Relaxed structures: YScInN3

In YScInN3, every In atom was replaced by Al or Ga. Each began in the structure of YScInN3, and the atoms and the lattice relaxed within its symmetry.

YScGaN3 (P3m1), held on the lattice of YScInN3, relaxed in PBE (VASP):
{"group": "P3m1", "cell": {"a": 3.357, "c": 8.045}, "sites": [["Ga", "1c", "2/3", "1/3", 0.3352], ["N", "1a", 0, 0, 0.189], ["N", "1b", "1/3", "2/3", 0.4981], ["N", "1c", "2/3", "1/3", 0.8249], ["Sc", "1a", 0, 0, 0.6503], ["Y", "1b", "1/3", "2/3", 0.0026]]}
